Computed properties of Mg5PdIn (P4/mmm)

The starting structure is a calculated one from the Alexandria database (agm003760852).

Structure relaxed by r2SCAN in a DFT program. Relaxed separately: the hybrid HSE06 and PBEsol.

Computing times, on virtual CPUs of a shared AMD EPYC server
Method | k-points | One run
r2SCAN | 8×8×5 | 38 s on 1 CPU
PBEsol | 8×8×5 | 26 s on 1 CPU
r2SCAN+SOC | 8×8×5 | 38 s on 2 CPUs
HISS | 7×7×4 | 38 s on 4 CPUs
HSE06 | 7×7×4 | 39 s on 4 CPUs
One run is the wall time to compute the 7-atom cell from scratch, at fixed geometry with those k-points, plus any analysis of its bands, orbitals and charges, which differs between methods.

The resistivity is only the part that phonons cause in a perfect, ordered crystal, by the Boltzmann equation with harmonic phonons and no thermal expansion. In tests, half of 74 compounds measured 1.1 to 2 times r2SCAN's value, or 1.2 to 2.1 times PBEsol's, in part from their defects. A quarter measured more, carbides often several times as much, and a few about a third less than was computed. The mean over directions is the inverse of the mean conductivity, and is near a polycrystal's value. HSE06 tends to make a metal's bands too wide and its moments too large, so a GGA is often nearer to measurement.

Formation energy (eV/atom): r2SCAN gives −0.298, HSE06 gives −0.334, PBEsol gives −0.276
Volume per atom (Å³): r2SCAN gives 21.14, HSE06 gives 21.37, PBEsol gives 20.95
Resistivity from phonons at 300 K (mean over directions), in μΩ cm: r2SCAN gives 7.16, PBEsol gives 6.97
Bulk modulus (GPa): HSE06 gives 50, PBEsol gives 52

It has no band gap in r2SCAN. It has none in HISS or HSE06 either.

At 0 K, r2SCAN finds no imaginary vibration in a supercell of 126 atoms, though the machine-learned potential PET-OMat-S finds it unstable, with imaginary vibration in a supercell of 56 atoms (down to 86i cm⁻¹).

data_Mg5PdIn
_symmetry_space_group_name_H-M 'P4/mmm'
_symmetry_Int_Tables_number 123
_cell_length_a 4.551
_cell_length_b 4.551
_cell_length_c 7.144
_cell_angle_alpha 90
_cell_angle_beta 90
_cell_angle_gamma 90
loop_
_atom_site_label
_atom_site_fract_x
_atom_site_fract_y
_atom_site_fract_z
Mg1 0 0 0
Mg2 0 0.5 0.2939
Pd1 0 0 0.5
In1 0.5 0.5 0